Relaxed structures: Al6As4SbP

One point defect at a time was put into Al6As4SbP: Al vacancy (next to 4 As); Sb interstitial; H interstitial. The perfect cell has 24 atoms. Its lattice was held, and the atoms relaxed.

A neutral Al vacancy (next to 4 As) in Al6As4SbP (C222), 24-atom cell, relaxed in r2SCAN (VASP):
23
Lattice="-0.0008 -8.1013 0 -8.1013 -0.0008 0 2.0255 2.0255 -8.5741" pbc="T T T"
Al -6.059 -2.083 -8.493
As -3.932 -6.082 -7.183
As -0.009 -6.06 -7.216
As -0.034 -2.009 -7.168
As -4.045 -2.014 -7.103
Al -3.902 -4.082 -5.771
Al -0.169 -4.063 -5.793
Al 0.143 0.037 -5.795
Al -4.171 0.036 -5.748
Sb -6.1 -4.08 -4.324
P -2.031 -4.046 -4.287
P -6.084 0.007 -4.287
Sb -1.996 0.024 -4.25
Al -6.114 -6.22 -2.779
Al -2.013 -5.907 -2.781
Al -1.994 -2.175 -2.803
Al -6.112 -1.906 -2.826
As -4.062 -2.032 -1.471
As -0.016 -6.068 -1.358
As -4.067 -6.042 -1.406
As 0.005 -2.144 -1.391
Al -3.994 -0.018 -0.081
Al -4.101 -4.001 0

A neutral Al vacancy (next to 4 As) in Al6As4SbP (C222), 24-atom cell, relaxed in PBEsol (GPAW):
23
Lattice="-0.001 -8.1019 0 -8.1019 -0.001 0 2.0257 2.0257 -8.5743" pbc="T T T"
Al -6.062 -2.091 -8.54
As 0.127 -6.044 -7.306
As -4.036 -6.071 -7.246
As -0.026 -2.007 -7.176
As -4.061 -2.025 -7.101
Al -3.924 -4.102 -5.752
Al -0.151 -4.079 -5.81
Al -4.187 0.051 -5.773
Al 0.166 0.062 -5.826
Sb -6.122 -4.083 -4.28
P -2.015 -4.062 -4.287
P -6.083 0.006 -4.287
Sb -1.994 0.045 -4.294
Al -1.998 -5.926 -2.764
Al -1.975 -2.154 -2.822
Al -6.129 -1.89 -2.801
Al -6.139 -6.243 -2.749
As -4.052 -2.016 -1.474
As -4.07 -6.051 -1.399
As -0.033 -6.204 -1.268
As -0.007 -2.041 -1.328
Al -4.104 -3.999 0
Al -3.986 -0.015 -0.035

A neutral Sb interstitial in Al6As4SbP (C222), 24-atom cell, relaxed in r2SCAN (VASP):
25
Lattice="-0.0008 -8.1013 0 -8.1013 -0.0008 0 2.0255 2.0255 -8.5741" pbc="T T T"
Al -2.033 -1.939 -8.523
Al -2.103 -6.096 -8.218
As 0.181 -6.138 -7.312
As 0.101 -1.836 -7.28
As -4.263 -6.224 -7.162
As -4.061 -1.922 -7.154
Al -3.973 -4.075 -6.07
Al 0.174 -3.953 -6.137
Al -4.214 -0.001 -5.653
Al 0.225 0.091 -5.739
P -1.815 -4.834 -5.563
Sb -6.015 -4.046 -4.326
Sb -1.984 0.164 -4.302
P -6.06 0.026 -4.212
Sb -2.744 -3.953 -3.511
Al -6.043 -6.185 -2.773
Al -5.961 -1.885 -2.848
Al -2.037 -1.719 -2.545
Al -2.162 -6.188 -2.376
As 0.121 -2.084 -1.54
As 0.053 -6.078 -1.373
As -4.101 -1.87 -1.239
As -4.213 -6.166 -1.081
Al -8.052 -0.103 -0.18
Al -8.016 -4.007 -0.059

A neutral Sb interstitial in Al6As4SbP (C222), 24-atom cell, relaxed in PBEsol (GPAW):
25
Lattice="-0.001 -8.1019 0 -8.1019 -0.001 0 2.0257 2.0257 -8.5743" pbc="T T T"
Al -2.019 -1.925 -8.548
Al -2.106 -6.086 -8.146
As 0.202 -6.116 -7.306
As 0.095 -1.822 -7.268
As -4.306 -6.246 -7.172
As -4.043 -1.904 -7.158
Al -3.982 -4.079 -6.114
Al 0.143 -3.939 -6.106
Al 0.242 0.111 -5.735
Al -4.211 -0.002 -5.629
P -1.839 -4.905 -5.548
Sb -6.001 -4.043 -4.337
Sb -1.969 0.2 -4.314
P -6.059 0.024 -4.19
Sb -2.824 -3.95 -3.516
Al -6.018 -6.17 -2.773
Al -5.927 -1.898 -2.843
Al -2.033 -1.708 -2.581
Al -2.163 -6.178 -2.371
As 0.122 -2.14 -1.58
As 0.065 -6.08 -1.383
As -4.076 -1.836 -1.226
As -4.213 -6.175 -1.056
Al 0.035 -0.135 -0.239
Al -8.017 -4.025 -0.041

A neutral H interstitial in Al6As4SbP (C222), 24-atom cell, relaxed in r2SCAN (VASP):
25
Lattice="-0.0008 -8.1013 0 -8.1013 -0.0008 0 2.0255 2.0255 -8.5741" pbc="T T T"
Al -5.998 -6.055 -8.519
Al -5.963 -2.043 -8.517
Al -1.992 -1.973 -8.512
Al -1.95 1.97 -8.519
As 0.088 -1.968 -7.151
As -3.988 -6.134 -7.114
As 0.092 -6.129 -7.125
As -3.992 -1.971 -7.076
H -1.949 -4.051 -6.814
Al -3.471 -4.061 -5.902
Al -0.42 -4.047 -5.926
Al -4.125 0.009 -5.651
Al 0.222 -0.001 -5.684
Sb -6.008 -4.058 -4.432
P -6.011 0.007 -4.203
Sb -1.942 0.009 -4.213
P -1.936 -4.058 -4.031
Al -5.988 -6.144 -2.815
Al -6.022 -1.955 -2.841
Al -1.962 -5.984 -2.666
Al -1.936 -2.118 -2.694
As 0.111 -6.073 -1.352
As -4.012 -2.031 -1.402
As -4.012 -6.075 -1.301
As 0.107 -2.023 -1.331

A neutral H interstitial in Al6As4SbP (C222), 24-atom cell, relaxed in PBEsol (GPAW):
25
Lattice="-0.001 -8.1019 0 -8.1019 -0.001 0 2.0257 2.0257 -8.5743" pbc="T T T"
Al -5.998 -6.056 -8.526
Al -5.964 -2.043 -8.517
Al -1.992 -1.98 -8.497
Al -1.952 1.976 -8.51
As -3.993 -6.136 -7.108
As 0.094 -6.131 -7.122
As -3.997 -1.969 -7.063
As 0.092 -1.967 -7.144
H -1.95 -4.052 -6.855
Al -3.488 -4.063 -5.885
Al -0.401 -4.047 -5.911
Al 0.225 0 -5.674
Al -4.127 0.011 -5.637
Sb -6.008 -4.058 -4.47
P -6.012 0.007 -4.19
Sb -1.941 0.009 -4.21
P -1.934 -4.059 -4.038
Al -6.019 -1.975 -2.854
Al -5.984 -6.125 -2.83
Al -1.966 -5.986 -2.667
Al -1.941 -2.118 -2.695
As 0.117 -6.07 -1.361
As -4.017 -2.034 -1.396
As -4.018 -6.073 -1.298
As 0.111 -2.026 -1.338
